Relaxed structures: Ca2VO3

Superlattices of Ca2VO3 and Sr2VO3 were built with (11-20) interfaces. Each has n planes of Ca and then n of Sr, and n was varied. Indices refer to the conventional cell of the ordered crystal (P-3m1). Each stands free: its atoms and lattice relaxed, so the two kinds of layer share one in-plane lattice. The two pure crystals are given unstrained, in the same structure.

Ca2VO3 (P-3m1), spin-polarized, not the ground state, relaxed in PBEsol:
{"group": "P-3m1", "cell": {"a": 3.274, "c": 7.705}, "sites": [["Ca", "2d", "1/3", "2/3", 0.3193], ["O", "1b", 0, 0, 0.5], ["O", "2d", "1/3", "2/3", 0.8637], ["V", "1a", 0, 0, 0]]}

Ca2VO3 (P-3m1), spin-polarized, not the ground state, relaxed in r2SCAN:
{"group": "P-3m1", "cell": {"a": 3.304, "c": 7.805}, "sites": [["Ca", "2d", "1/3", "2/3", 0.3202], ["O", "1b", 0, 0, 0.5], ["O", "2d", "1/3", "2/3", 0.8582], ["V", "1a", 0, 0, 0]]}

SrCaVO3 (P2/m), 1 + 1 superlattice, spin-polarized, not the ground state, relaxed in PBEsol:
{"group": "P2/m", "cell": {"a": 5.811, "b": 3.352, "c": 7.933, "beta": 90.06}, "sites": [["Ca", "2n", 0.1657, 0.5, 0.3166], ["O", "1c", 0, 0, 0.5], ["O", "1h", 0.5, 0.5, 0.5], ["O", "2m", 0.324, 0, 0.13], ["O", "2n", 0.1567, 0.5, 0.8737], ["Sr", "2m", 0.3328, 0, 0.6857], ["V", "1a", 0, 0, 0], ["V", "1e", 0.5, 0.5, 0]]}

SrCaVO3 (P2/m), 1 + 1 superlattice, spin-polarized, not the ground state, relaxed in r2SCAN:
{"group": "P2/m", "cell": {"a": 5.876, "b": 3.386, "c": 8.031, "beta": 90.07}, "sites": [["Ca", "2n", 0.1648, 0.5, 0.3161], ["O", "1c", 0, 0, 0.5], ["O", "1h", 0.5, 0.5, 0.5], ["O", "2m", 0.3254, 0, 0.1362], ["O", "2n", 0.1586, 0.5, 0.8686], ["Sr", "2m", 0.3322, 0, 0.684], ["V", "1a", 0, 0, 0], ["V", "1e", 0.5, 0.5, 0]]}

SrCaVO3 (P2/c), 2 + 2 superlattice, spin-polarized, not the ground state, relaxed in PBEsol:
{"group": "P2/c", "cell": {"a": 7.9, "b": 6.726, "c": 5.814, "beta": 90.16}, "sites": [["Ca", "4g", 0.3184, 0.1212, 0.0837], ["O", "2f", 0.5, 0.1126, 0.75], ["O", "2f", 0.5, 0.36, 0.25], ["O", "4g", 0.1247, 0.3661, 0.9239], ["O", "4g", 0.1322, 0.1168, 0.4105], ["Sr", "4g", 0.3131, 0.3729, 0.5855], ["V", "2e", 0, 0.1222, 0.75], ["V", "2e", 0, 0.3704, 0.25]]}

SrCaVO3 (P2/c), 2 + 2 superlattice, spin-polarized, not the ground state, relaxed in r2SCAN:
{"group": "P2/c", "cell": {"a": 8.011, "b": 6.789, "c": 5.864, "beta": 90.19}, "sites": [["Ca", "4g", 0.3192, 0.1208, 0.0838], ["O", "2f", 0.5, 0.1124, 0.75], ["O", "2f", 0.5, 0.3601, 0.25], ["O", "4g", 0.1307, 0.3664, 0.9247], ["O", "4g", 0.1378, 0.1172, 0.4097], ["Sr", "4g", 0.3144, 0.3724, 0.5857], ["V", "2e", 0, 0.1222, 0.75], ["V", "2e", 0, 0.3701, 0.25]]}

Sr2VO3 (P-3m1), spin-polarized, not the ground state, relaxed in PBEsol:
{"group": "P-3m1", "cell": {"a": 3.426, "c": 8.123}, "sites": [["O", "1b", 0, 0, 0.5], ["O", "2d", "1/3", "2/3", 0.8789], ["Sr", "2d", "1/3", "2/3", 0.3121], ["V", "1a", 0, 0, 0]]}

Sr2VO3 (P-3m1), spin-polarized, not the ground state, relaxed in r2SCAN:
{"group": "P-3m1", "cell": {"a": 3.462, "c": 8.234}, "sites": [["O", "1b", 0, 0, 0.5], ["O", "2d", "1/3", "2/3", 0.8731], ["Sr", "2d", "1/3", "2/3", 0.3131], ["V", "1a", 0, 0, 0]]}
